Relaxed structures from a DFT study of C on N's site in Ta3N5 (Cmcm)

They can include metastable forms and reference structures, such as a clean host or a free molecule. Learned potentials proposed many of the starting structures, and made any amorphous part.

A periodic cell (CN99Ta60, charge -1), relaxed in r2SCAN:
160
Lattice="5.8084 -5.1308 10.2984 5.8084 -5.1308 -10.2984 13.553 5.1308 0" pbc="T T T"
Ta 15.491 -1.369 -9.681
N 13.551 -1.964 -9.537
N 5.804 -4.646 -9.073
Ta 9.674 -3.108 -7.724
Ta 13.546 -3.109 -7.724
N 11.614 -2.427 -7.724
N 15.486 -2.43 -7.724
N 5.805 -4.646 -6.375
N 9.678 -4.644 -6.375
N 13.55 -4.642 -6.373
N 15.486 0.484 -6.376
N 9.678 -1.967 -5.91
N 13.551 -1.965 -5.911
N 17.422 -1.963 -5.911
N 21.292 -1.966 -5.91
Ta 9.672 -6.495 -5.764
Ta 7.743 -1.359 -5.766
Ta 11.615 -1.364 -5.766
Ta 15.49 -1.369 -5.767
Ta 19.354 -1.368 -5.767
Ta 5.809 -3.759 -4.533
Ta 9.683 -3.757 -4.53
Ta 13.552 -3.758 -4.529
Ta 17.426 -3.786 -4.535
Ta 15.491 1.369 -4.533
N 3.873 -3.162 -4.388
N 7.744 -3.161 -4.387
N 11.617 -3.158 -4.39
N 15.492 -3.162 -4.388
N 19.359 -3.162 -4.389
N 13.558 1.972 -4.386
N 9.679 -5.609 -3.922
N 13.539 -5.607 -3.921
N 7.748 -0.482 -3.923
N 11.622 -0.48 -3.928
N 15.492 -0.482 -3.925
N 19.362 -0.481 -3.924
N 11.614 -7.829 -2.572
Ta 9.682 -7.147 -2.572
Ta 13.554 -7.145 -2.574
N 5.806 -2.698 -2.577
N 9.68 -2.695 -2.574
N 13.556 -2.695 -2.573
N 17.43 -2.696 -2.573
N 21.298 -2.699 -2.573
Ta 3.873 -2.016 -2.577
Ta 7.745 -2.015 -2.575
Ta 11.622 -2.011 -2.563
Ta 15.499 -2.018 -2.575
Ta 19.364 -2.018 -2.577
N 11.621 2.434 -2.576
N 15.49 2.432 -2.576
Ta 13.555 3.113 -2.572
N 9.678 -5.613 -1.227
N 13.558 -5.613 -1.227
N 17.431 -5.611 -1.222
N 21.301 -5.613 -1.225
N 3.871 -0.478 -1.227
N 7.731 -0.476 -1.229
N 11.618 -0.486 -1.236
N 15.501 -0.478 -1.23
N 19.361 -0.481 -1.226
N 9.68 -8.292 -0.761
N 13.552 -8.291 -0.762
N 3.867 -3.157 -0.762
N 7.736 -3.16 -0.767
N 11.616 -3.165 -0.758
N 15.496 -3.16 -0.767
N 19.366 -3.159 -0.763
N 9.682 1.969 -0.761
N 13.55 1.969 -0.76
Ta 11.617 -8.89 -0.617
Ta 5.804 -3.758 -0.619
Ta 9.675 -3.756 -0.619
Ta 13.556 -3.756 -0.619
Ta 17.429 -3.759 -0.619
Ta 21.299 -3.762 -0.617
Ta 11.616 1.345 -0.615
Ta 7.742 1.373 -0.622
Ta 15.486 1.369 -0.621
Ta 9.679 -6.492 0.618
Ta 13.553 -6.49 0.617
Ta 17.424 -6.495 0.617
Ta 3.864 -1.364 0.615
Ta 7.735 -1.365 0.621
Ta 15.494 -1.367 0.621
Ta 19.365 -1.363 0.617
Ta 13.546 3.762 0.618
N 9.657 -1.972 0.73
N 13.572 -1.972 0.731
Ta 11.614 -1.399 0.666
N 11.616 -7.098 0.761
N 15.487 -7.098 0.76
N 5.795 -1.972 0.752
N 17.436 -1.971 0.753
N 21.299 -1.97 0.76
N 11.615 3.167 0.761
N 15.484 3.164 0.761
N 5.81 -4.643 1.227
N 9.666 -4.646 1.221
N 13.56 -4.645 1.222
N 17.418 -4.643 1.229
N 21.294 -4.647 1.227
N 3.869 0.487 1.225
N 7.741 0.489 1.224
N 11.613 0.484 1.224
N 15.486 0.488 1.224
Ta 11.611 -8.24 2.574
N 9.678 -7.559 2.575
N 13.55 -7.559 2.574
Ta 5.798 -3.102 2.574
Ta 9.671 -3.104 2.575
Ta 13.55 -3.103 2.573
Ta 17.424 -3.103 2.574
Ta 21.295 -3.111 2.574
N 3.865 -2.422 2.575
N 7.715 -2.377 2.574
C 11.612 -2.419 2.575
N 15.512 -2.378 2.574
N 19.363 -2.421 2.574
Ta 11.61 2.012 2.574
Ta 15.481 2.022 2.574
N 13.547 2.701 2.575
N 5.81 -4.643 3.922
N 9.667 -4.646 3.928
N 13.561 -4.646 3.927
N 17.419 -4.643 3.921
N 11.614 0.483 3.924
N 15.487 0.488 3.925
N 11.615 -7.098 4.388
N 5.794 -1.972 4.397
N 9.656 -1.973 4.419
N 13.571 -1.972 4.417
N 17.435 -1.971 4.396
N 21.298 -1.97 4.388
Ta 9.678 -6.491 4.533
Ta 7.734 -1.365 4.529
Ta 11.614 -1.399 4.484
Ta 15.493 -1.367 4.529
Ta 19.363 -1.363 4.533
Ta 5.805 -3.758 5.768
Ta 9.676 -3.756 5.768
Ta 13.557 -3.757 5.766
Ta 17.43 -3.759 5.767
Ta 15.487 1.369 5.769
N 3.868 -3.157 5.912
N 7.736 -3.16 5.917
N 11.617 -3.165 5.908
N 15.497 -3.16 5.916
N 9.678 -5.613 6.376
N 11.617 -0.485 6.385
N 15.501 -0.478 6.378
N 19.36 -0.481 6.376
N 9.68 -2.696 7.723
N 13.556 -2.695 7.722
Ta 11.622 -2.011 7.713
Ta 15.498 -2.018 7.725
N 19.362 -0.481 9.073
N 11.616 -3.158 9.539
Ta 9.682 -3.757 9.679

A periodic cell (CN99Ta60, charge +1), relaxed in r2SCAN:
160
Lattice="5.8084 -5.1308 10.2984 5.8084 -5.1308 -10.2984 13.553 5.1308 0" pbc="T T T"
Ta 15.477 -1.364 -9.673
N 13.55 -1.976 -9.523
N 5.806 -4.641 -9.061
Ta 9.674 -3.099 -7.715
Ta 13.557 -3.123 -7.718
N 11.616 -2.434 -7.715
N 15.495 -2.436 -7.722
N 5.825 -4.651 -6.361
N 9.687 -4.652 -6.373
N 13.566 -4.659 -6.358
N 15.495 0.475 -6.363
N 5.818 -1.996 -5.884
N 9.678 -1.966 -5.905
N 13.554 -1.98 -5.9
N 17.429 -1.976 -5.903
N 21.3 -1.978 -5.909
Ta 9.678 -6.504 -5.765
Ta 7.741 -1.355 -5.764
Ta 11.617 -1.367 -5.775
Ta 15.491 -1.379 -5.764
Ta 19.362 -1.375 -5.765
Ta 5.849 -3.777 -4.518
Ta 9.682 -3.77 -4.543
Ta 13.553 -3.756 -4.524
Ta 17.42 -3.763 -4.538
Ta 15.491 1.353 -4.512
N 7.763 -3.158 -4.37
N 11.615 -3.156 -4.385
N 15.487 -3.164 -4.376
N 19.36 -3.17 -4.39
N 13.555 1.958 -4.377
N 3.898 -3.19 -4.345
N 9.675 -5.628 -3.926
N 13.534 -5.619 -3.909
N 7.762 -0.479 -3.904
N 11.61 -0.478 -3.938
N 15.489 -0.494 -3.916
N 19.386 -0.495 -3.914
N 11.61 -7.849 -2.567
Ta 9.677 -7.186 -2.606
Ta 13.545 -7.162 -2.55
N 9.691 -2.727 -2.567
N 13.548 -2.689 -2.567
N 17.432 -2.705 -2.572
N 21.296 -2.726 -2.577
Ta 11.619 -2 -2.593
Ta 15.501 -2.023 -2.565
Ta 19.372 -2.032 -2.581
N 15.509 2.424 -2.563
N 11.613 2.46 -2.59
Ta 13.566 3.114 -2.571
N 5.863 -2.706 -2.526
Ta 3.895 -2.042 -2.535
Ta 7.787 -1.986 -2.542
N 9.719 -5.647 -1.256
N 11.565 -0.416 -1.296
N 13.555 -5.612 -1.225
N 17.441 -5.621 -1.215
N 21.285 -5.608 -1.226
N 3.858 -0.484 -1.201
N 7.828 -0.498 -1.177
N 15.52 -0.482 -1.22
N 19.423 -0.475 -1.226
N 15.5 -3.172 -0.758
N 19.366 -3.143 -0.752
N 9.678 1.988 -0.753
N 13.573 1.995 -0.776
N 9.675 -8.266 -0.742
N 13.547 -8.284 -0.746
Ta 9.733 -3.853 -0.701
N 3.904 -3.173 -0.72
N 11.61 -3.11 -0.73
Ta 11.619 -8.886 -0.608
Ta 5.846 -3.773 -0.631
Ta 13.571 -3.773 -0.616
Ta 17.433 -3.77 -0.614
Ta 21.291 -3.766 -0.614
N 7.837 -3.11 -0.628
Ta 7.761 1.355 -0.593
Ta 11.623 1.439 -0.644
Ta 15.502 1.37 -0.621
Ta 11.821 -1.273 0.502
Ta 9.677 -6.543 0.647
Ta 13.549 -6.48 0.642
Ta 17.427 -6.5 0.635
Ta 15.551 -1.353 0.635
Ta 19.374 -1.374 0.63
Ta 3.814 -1.344 0.63
Ta 13.542 3.776 0.618
Ta 7.619 -1.409 0.703
N 11.615 -7.101 0.775
N 15.489 -7.101 0.769
N 17.454 -1.983 0.763
N 21.297 -1.975 0.777
N 5.791 -1.879 0.76
N 13.643 -1.948 0.765
N 11.611 3.193 0.755
N 15.473 3.162 0.764
N 5.795 -4.632 1.217
N 9.632 -4.643 1.169
N 13.526 -4.634 1.215
N 17.424 -4.649 1.231
N 21.281 -4.644 1.232
N 3.832 0.492 1.246
N 15.519 0.494 1.228
N 11.846 0.561 1.173
N 7.739 0.477 1.25
N 10.265 -1.793 1.59
C 11.4 -2.447 2.351
N 7.696 -2.479 2.526
Ta 11.621 -8.245 2.586
N 9.681 -7.56 2.587
N 13.549 -7.541 2.586
Ta 5.753 -3.161 2.612
Ta 17.395 -3.115 2.585
Ta 21.286 -3.122 2.592
Ta 13.395 -3.047 2.563
N 3.861 -2.435 2.568
N 15.483 -2.437 2.582
N 19.363 -2.417 2.591
Ta 11.626 2.012 2.566
Ta 15.469 2.012 2.583
N 13.553 2.721 2.579
Ta 9.509 -3.351 2.683
N 5.808 -4.666 3.93
N 13.471 -4.64 3.924
N 17.426 -4.645 3.925
N 11.538 0.471 3.912
N 15.461 0.469 3.916
N 9.727 -4.732 4.039
N 5.81 -1.986 4.394
N 9.635 -2.031 4.442
N 13.484 -1.965 4.356
N 17.414 -1.964 4.4
N 21.301 -1.994 4.417
Ta 15.455 -1.399 4.496
Ta 19.357 -1.396 4.539
Ta 9.69 -6.582 4.614
Ta 7.741 -1.362 4.579
Ta 11.538 -1.369 4.568
Ta 5.813 -3.777 5.783
Ta 13.535 -3.769 5.754
Ta 17.414 -3.755 5.764
Ta 15.479 1.344 5.757
Ta 9.68 -3.786 5.858
N 3.869 -3.18 5.904
N 7.737 -3.185 5.949
N 11.605 -3.165 5.943
N 15.469 -3.159 5.893
N 9.674 -5.65 6.441
N 11.616 -0.482 6.386
N 15.463 -0.497 6.362
N 19.373 -0.491 6.377
N 13.551 -2.707 7.735
Ta 11.635 -2.026 7.749
Ta 15.472 -2.008 7.714
N 9.679 -2.709 7.751
N 19.36 -0.469 9.074
N 11.622 -3.177 9.552
Ta 9.68 -3.755 9.698

A periodic cell (CN99Ta60, charge +3), relaxed in r2SCAN:
160
Lattice="5.8084 -5.1308 10.2984 5.8084 -5.1308 -10.2984 13.553 5.1308 0" pbc="T T T"
Ta 15.497 -1.361 -9.679
N 13.567 -1.987 -9.542
N 5.819 -4.666 -9.069
Ta 9.707 -3.135 -7.738
Ta 13.571 -3.124 -7.73
N 11.639 -2.442 -7.722
N 15.502 -2.419 -7.728
N 5.825 -4.65 -6.373
N 9.677 -4.666 -6.367
N 13.531 -4.654 -6.387
N 15.49 0.489 -6.382
N 9.697 -1.989 -5.909
N 13.568 -1.98 -5.916
N 17.436 -1.979 -5.904
N 21.296 -1.983 -5.905
Ta 9.663 -6.517 -5.756
Ta 7.746 -1.413 -5.77
Ta 11.63 -1.368 -5.793
Ta 15.499 -1.359 -5.777
Ta 19.37 -1.37 -5.766
Ta 9.692 -3.754 -4.58
Ta 5.805 -3.769 -4.54
Ta 13.588 -3.748 -4.544
Ta 17.445 -3.705 -4.522
Ta 15.477 1.371 -4.533
N 7.752 -3.16 -4.387
N 11.629 -3.17 -4.386
N 15.509 -3.153 -4.395
N 3.87 -3.141 -4.405
N 19.386 -3.147 -4.37
N 13.54 1.974 -4.402
N 9.683 -5.596 -3.889
N 13.597 -5.612 -3.936
N 7.739 -0.493 -3.913
N 11.644 -0.48 -3.941
N 15.506 -0.474 -3.929
N 19.359 -0.477 -3.919
N 11.61 -7.828 -2.555
Ta 13.561 -7.163 -2.584
Ta 9.69 -7.101 -2.592
N 5.8 -2.704 -2.574
N 9.683 -2.7 -2.581
N 13.591 -2.688 -2.614
N 17.444 -2.696 -2.569
Ta 3.858 -2.038 -2.557
Ta 7.687 -2.009 -2.584
Ta 11.704 -2.015 -2.636
Ta 15.515 -1.995 -2.573
Ta 19.384 -2.002 -2.562
N 11.603 2.423 -2.585
N 15.482 2.42 -2.58
Ta 13.552 3.104 -2.578
N 21.328 -2.681 -2.541
N 13.52 -5.642 -1.264
N 11.616 -0.466 -1.252
N 17.415 -5.622 -1.222
N 21.31 -5.599 -1.237
N 3.882 -0.512 -1.222
N 7.765 -0.507 -1.209
N 15.442 -0.5 -1.204
N 19.366 -0.486 -1.215
N 9.682 -5.539 -1.068
N 13.589 -8.323 -0.786
Ta 9.719 -3.612 -0.838
N 3.865 -3.187 -0.765
N 7.746 -3.181 -0.757
N 11.671 -3.157 -0.839
N 15.491 -3.141 -0.767
N 9.677 1.995 -0.769
N 13.547 1.964 -0.769
N 9.705 -8.232 -0.685
N 19.365 -3.163 -0.741
Ta 11.678 -8.91 -0.612
Ta 5.801 -3.775 -0.608
Ta 13.6 -3.816 -0.629
Ta 17.42 -3.765 -0.618
Ta 21.274 -3.767 -0.619
Ta 15.474 1.345 -0.609
Ta 7.769 1.356 -0.608
Ta 11.608 1.415 -0.622
Ta 11.586 -1.337 0.493
Ta 9.734 -6.674 0.564
Ta 13.634 -6.531 0.592
Ta 17.451 -6.503 0.621
Ta 3.868 -1.39 0.62
Ta 7.747 -1.403 0.61
Ta 19.35 -1.377 0.634
Ta 13.56 3.752 0.618
N 15.538 -7.169 0.749
Ta 15.447 -1.402 0.658
N 11.618 3.141 0.749
N 11.692 -7.152 0.758
N 9.714 -2.156 0.803
N 5.817 -1.976 0.768
N 17.397 -1.96 0.759
N 21.312 -1.909 0.788
N 15.488 3.14 0.761
N 13.433 -1.998 0.855
N 13.904 -4.706 1.132
N 5.774 -4.653 1.233
N 17.445 -4.654 1.218
N 21.301 -4.632 1.217
N 7.804 0.446 1.227
N 3.885 0.453 1.23
N 11.543 0.46 1.22
N 15.45 0.46 1.235
N 10.613 -4.693 1.538
C 11.595 -4.122 1.974
Ta 11.653 -8.252 2.571
N 13.588 -7.571 2.583
N 9.702 -7.54 2.569
Ta 13.477 -3.203 2.593
Ta 5.741 -3.138 2.586
Ta 17.401 -3.126 2.56
Ta 21.283 -3.099 2.58
N 7.688 -2.485 2.596
N 15.472 -2.488 2.562
N 3.85 -2.43 2.588
N 19.356 -2.426 2.571
Ta 11.612 2.001 2.575
Ta 15.462 1.999 2.574
N 13.546 2.694 2.576
Ta 9.524 -3.079 2.748
N 13.506 -4.683 3.936
N 17.419 -4.652 3.915
N 5.771 -4.645 3.943
N 9.487 -4.649 3.946
N 11.648 0.485 3.935
N 15.487 0.476 3.932
N 13.497 -1.98 4.29
N 9.741 -1.899 4.283
N 11.62 -7.098 4.378
N 5.795 -1.955 4.398
N 17.404 -1.969 4.374
N 21.288 -1.973 4.384
Ta 9.662 -6.539 4.531
Ta 15.468 -1.39 4.494
Ta 19.338 -1.377 4.527
Ta 7.693 -1.343 4.557
Ta 11.652 -1.314 4.647
Ta 5.815 -3.774 5.786
Ta 9.683 -3.798 5.822
Ta 13.536 -3.787 5.778
Ta 17.413 -3.759 5.751
Ta 15.491 1.356 5.768
N 7.751 -3.152 5.896
N 11.605 -3.156 5.918
N 15.462 -3.165 5.877
N 3.874 -3.141 5.946
N 9.729 -5.624 6.381
N 11.653 -0.455 6.407
N 15.461 -0.499 6.354
N 19.362 -0.488 6.378
N 9.69 -2.724 7.718
N 13.555 -2.723 7.713
Ta 15.481 -2.013 7.701
Ta 11.629 -2.033 7.751
N 19.372 -0.492 9.072
N 11.643 -3.182 9.527
Ta 9.714 -3.793 9.683

A periodic cell (CN99Ta60, atomic moments summing to 0.7 μB), relaxed in r2SCAN:
160
Lattice="5.8084 -5.1308 10.2984 5.8084 -5.1308 -10.2984 13.553 5.1308 0" pbc="T T T"
Ta 15.492 -1.366 -9.678
N 13.553 -1.967 -9.539
N 5.808 -4.643 -9.072
Ta 9.677 -3.108 -7.724
Ta 13.553 -3.109 -7.724
N 11.618 -2.418 -7.724
N 15.49 -2.427 -7.725
N 5.81 -4.643 -6.376
N 9.682 -4.645 -6.376
N 13.552 -4.643 -6.375
N 15.489 0.486 -6.376
N 9.683 -1.969 -5.91
N 13.552 -1.967 -5.91
N 17.425 -1.961 -5.911
N 21.296 -1.967 -5.91
Ta 9.677 -6.496 -5.765
Ta 7.745 -1.366 -5.766
Ta 11.618 -1.366 -5.765
Ta 15.491 -1.366 -5.769
Ta 19.36 -1.365 -5.769
Ta 5.808 -3.76 -4.532
Ta 9.682 -3.759 -4.532
Ta 13.556 -3.761 -4.532
Ta 17.427 -3.761 -4.54
Ta 15.491 1.371 -4.533
N 3.873 -3.159 -4.389
N 7.745 -3.16 -4.388
N 11.618 -3.158 -4.39
N 15.49 -3.157 -4.39
N 19.363 -3.156 -4.39
N 13.557 1.974 -4.387
N 9.68 -5.61 -3.922
N 13.548 -5.61 -3.92
N 7.75 -0.482 -3.922
N 11.622 -0.48 -3.918
N 15.49 -0.48 -3.925
N 19.362 -0.48 -3.924
N 11.614 -7.829 -2.571
Ta 9.681 -7.147 -2.573
Ta 13.552 -7.148 -2.572
N 5.805 -2.698 -2.577
N 9.68 -2.7 -2.575
N 13.556 -2.7 -2.575
N 17.429 -2.697 -2.574
N 21.297 -2.7 -2.574
Ta 3.872 -2.016 -2.575
Ta 7.743 -2.017 -2.576
Ta 11.621 -2.02 -2.572
Ta 15.499 -2.017 -2.577
Ta 19.366 -2.016 -2.576
N 11.62 2.433 -2.574
N 15.488 2.431 -2.574
Ta 13.557 3.115 -2.572
N 9.679 -5.612 -1.226
N 13.56 -5.613 -1.227
N 17.432 -5.611 -1.231
N 21.3 -5.611 -1.224
N 3.873 -0.479 -1.226
N 7.741 -0.479 -1.23
N 11.618 -0.476 -1.237
N 15.497 -0.48 -1.23
N 19.362 -0.48 -1.226
N 9.681 -8.29 -0.76
N 13.554 -8.291 -0.76
N 3.87 -3.157 -0.762
N 7.738 -3.16 -0.768
N 11.618 -3.161 -0.767
N 15.497 -3.16 -0.769
N 19.365 -3.158 -0.762
N 9.681 1.973 -0.759
N 13.554 1.975 -0.759
Ta 11.616 -8.89 -0.618
Ta 5.803 -3.76 -0.62
Ta 9.675 -3.756 -0.625
Ta 13.558 -3.756 -0.625
Ta 17.43 -3.758 -0.621
Ta 21.298 -3.76 -0.618
Ta 7.746 1.37 -0.618
Ta 11.617 1.371 -0.61
Ta 15.487 1.369 -0.619
Ta 9.681 -6.496 0.617
Ta 13.555 -6.498 0.617
Ta 17.427 -6.497 0.617
Ta 3.87 -1.365 0.616
Ta 7.74 -1.365 0.618
Ta 11.618 -1.39 0.64
Ta 15.495 -1.365 0.616
Ta 19.366 -1.364 0.617
Ta 13.553 3.766 0.62
N 9.667 -1.975 0.73
N 13.567 -1.976 0.733
N 11.618 -7.095 0.762
N 15.492 -7.1 0.76
N 5.803 -1.97 0.755
N 17.432 -1.972 0.754
N 21.298 -1.969 0.76
N 11.617 3.169 0.76
N 15.488 3.164 0.76
N 5.811 -4.643 1.226
N 9.668 -4.646 1.22
N 13.565 -4.648 1.219
N 17.422 -4.645 1.225
N 21.297 -4.645 1.226
N 3.872 0.486 1.227
N 7.742 0.488 1.226
N 11.616 0.489 1.22
N 15.488 0.487 1.225
Ta 11.614 -8.237 2.574
N 9.681 -7.556 2.574
N 13.555 -7.555 2.574
Ta 5.797 -3.104 2.574
Ta 9.658 -3.115 2.574
Ta 13.576 -3.117 2.573
Ta 17.432 -3.107 2.574
Ta 21.297 -3.11 2.574
N 3.87 -2.421 2.574
N 7.726 -2.385 2.574
C 11.617 -2.403 2.573
N 15.511 -2.39 2.574
N 19.365 -2.422 2.574
Ta 11.615 2.011 2.574
Ta 15.484 2.021 2.574
N 13.553 2.705 2.574
N 5.813 -4.643 3.923
N 9.673 -4.646 3.929
N 13.564 -4.648 3.929
N 17.423 -4.645 3.925
N 11.619 0.488 3.928
N 15.488 0.487 3.924
N 11.617 -7.095 4.387
N 5.802 -1.971 4.394
N 9.667 -1.974 4.417
N 13.566 -1.976 4.415
N 17.431 -1.972 4.394
N 21.298 -1.969 4.388
Ta 9.68 -6.495 4.532
Ta 7.739 -1.365 4.532
Ta 11.616 -1.39 4.51
Ta 15.494 -1.365 4.534
Ta 19.365 -1.364 4.533
Ta 5.804 -3.76 5.768
Ta 9.677 -3.757 5.774
Ta 13.559 -3.756 5.773
Ta 17.431 -3.758 5.769
Ta 15.488 1.37 5.767
N 3.87 -3.157 5.912
N 7.739 -3.16 5.917
N 11.618 -3.161 5.917
N 15.497 -3.16 5.917
N 9.675 -5.612 6.376
N 11.614 -0.477 6.386
N 15.495 -0.48 6.378
N 19.36 -0.48 6.375
N 9.68 -2.701 7.725
N 13.556 -2.7 7.725
Ta 11.621 -2.02 7.722
Ta 15.498 -2.017 7.727
N 19.363 -0.48 9.073
N 11.617 -3.158 9.54
Ta 9.681 -3.759 9.681

A periodic cell (CN99Ta60, charge +2, atomic moments summing to 0.6 μB), relaxed in r2SCAN:
160
Lattice="5.8084 -5.1308 10.2984 5.8084 -5.1308 -10.2984 13.553 5.1308 0" pbc="T T T"
Ta 15.476 -1.363 -9.664
N 13.551 -1.982 -9.518
N 5.805 -4.64 -9.055
Ta 9.676 -3.104 -7.708
Ta 13.559 -3.126 -7.713
N 11.617 -2.439 -7.711
N 15.495 -2.435 -7.715
N 5.822 -4.653 -6.354
N 9.688 -4.657 -6.368
N 13.566 -4.66 -6.352
N 15.497 0.473 -6.356
N 5.819 -1.995 -5.877
N 9.682 -1.974 -5.899
N 13.554 -1.983 -5.895
N 17.428 -1.986 -5.89
N 21.3 -1.982 -5.903
Ta 9.679 -6.508 -5.761
Ta 7.748 -1.366 -5.758
Ta 11.619 -1.372 -5.771
Ta 15.488 -1.38 -5.759
Ta 19.364 -1.376 -5.759
Ta 5.849 -3.78 -4.51
Ta 9.683 -3.774 -4.538
Ta 13.553 -3.758 -4.52
Ta 17.421 -3.752 -4.534
Ta 15.487 1.35 -4.504
N 7.764 -3.16 -4.364
N 11.616 -3.157 -4.377
N 15.487 -3.166 -4.37
N 19.361 -3.172 -4.385
N 13.551 1.957 -4.369
N 3.896 -3.192 -4.337
N 9.679 -5.632 -3.921
N 13.535 -5.62 -3.903
N 7.754 -0.481 -3.901
N 11.596 -0.48 -3.935
N 15.485 -0.497 -3.91
N 19.389 -0.498 -3.908
N 11.609 -7.852 -2.561
Ta 9.678 -7.189 -2.603
N 9.69 -2.722 -2.562
N 13.549 -2.696 -2.56
N 17.437 -2.711 -2.572
N 21.298 -2.732 -2.572
Ta 11.618 -2.002 -2.594
Ta 15.506 -2.029 -2.566
Ta 19.377 -2.034 -2.575
N 15.507 2.424 -2.558
N 11.61 2.461 -2.584
Ta 13.566 3.117 -2.565
Ta 13.541 -7.165 -2.548
N 5.862 -2.713 -2.52
Ta 3.895 -2.045 -2.527
Ta 7.782 -1.987 -2.541
N 9.709 -5.65 -1.251
N 11.622 -0.405 -1.301
N 13.543 -5.616 -1.219
N 17.448 -5.628 -1.211
N 21.288 -5.609 -1.218
N 3.844 -0.486 -1.194
N 7.79 -0.496 -1.179
N 15.53 -0.482 -1.22
N 19.425 -0.478 -1.221
N 15.506 -3.184 -0.763
N 9.676 1.984 -0.75
N 13.572 2.001 -0.767
N 9.675 -8.255 -0.729
N 13.543 -8.279 -0.735
Ta 9.733 -3.861 -0.709
N 3.901 -3.176 -0.715
N 11.607 -3.098 -0.723
N 19.37 -3.143 -0.746
Ta 11.614 -8.888 -0.6
Ta 5.842 -3.777 -0.629
Ta 13.571 -3.774 -0.633
Ta 17.438 -3.778 -0.611
Ta 21.293 -3.766 -0.607
N 7.84 -3.102 -0.615
Ta 7.76 1.357 -0.587
Ta 15.5 1.376 -0.617
Ta 11.62 1.458 -0.649
Ta 11.886 -1.243 0.481
Ta 13.547 -6.493 0.644
Ta 17.427 -6.507 0.644
Ta 19.382 -1.372 0.635
Ta 3.797 -1.343 0.635
Ta 15.575 -1.346 0.614
Ta 13.537 3.776 0.628
Ta 9.68 -6.538 0.661
Ta 7.577 -1.403 0.688
N 11.615 -7.095 0.787
N 15.486 -7.099 0.777
N 13.674 -1.964 0.751
N 17.461 -1.989 0.774
N 21.299 -1.973 0.788
N 5.766 -1.88 0.762
N 11.609 3.186 0.762
N 15.465 3.154 0.771
N 17.432 -4.654 1.234
N 5.797 -4.631 1.22
N 9.646 -4.624 1.174
N 13.524 -4.63 1.22
N 21.285 -4.645 1.239
N 15.519 0.489 1.23
N 11.817 0.556 1.185
N 3.821 0.492 1.252
N 7.764 0.471 1.256
N 10.368 -1.878 1.58
C 11.403 -2.446 2.359
N 7.702 -2.465 2.515
Ta 11.622 -8.248 2.596
N 9.682 -7.558 2.596
N 13.55 -7.543 2.592
Ta 5.75 -3.162 2.621
Ta 13.522 -3.082 2.556
Ta 17.422 -3.125 2.592
Ta 21.291 -3.127 2.601
N 15.486 -2.464 2.59
N 3.859 -2.444 2.575
N 19.367 -2.425 2.598
Ta 11.621 2.01 2.581
Ta 15.466 2.006 2.59
N 13.549 2.717 2.587
Ta 9.489 -3.357 2.714
N 5.813 -4.668 3.935
N 13.526 -4.647 3.927
N 17.438 -4.648 3.93
N 11.546 0.463 3.919
N 15.46 0.464 3.922
N 9.68 -4.741 4.049
N 13.476 -1.971 4.339
N 5.813 -1.99 4.396
N 9.638 -2.026 4.44
N 17.41 -1.962 4.399
N 21.299 -2 4.426
Ta 15.455 -1.394 4.519
Ta 19.357 -1.397 4.549
Ta 9.689 -6.595 4.626
Ta 7.74 -1.36 4.586
Ta 11.543 -1.366 4.613
Ta 5.814 -3.778 5.788
Ta 13.537 -3.775 5.762
Ta 17.413 -3.757 5.768
Ta 15.48 1.35 5.763
Ta 9.678 -3.794 5.872
N 3.87 -3.183 5.907
N 15.467 -3.158 5.9
N 7.738 -3.186 5.955
N 11.605 -3.172 5.95
N 11.6 -0.486 6.394
N 15.452 -0.497 6.368
N 19.371 -0.492 6.383
N 9.692 -5.653 6.451
N 13.549 -2.713 7.742
Ta 15.467 -2.008 7.722
N 9.675 -2.715 7.758
Ta 11.631 -2.037 7.768
N 19.354 -0.468 9.081
N 11.617 -3.18 9.561
Ta 9.673 -3.758 9.705
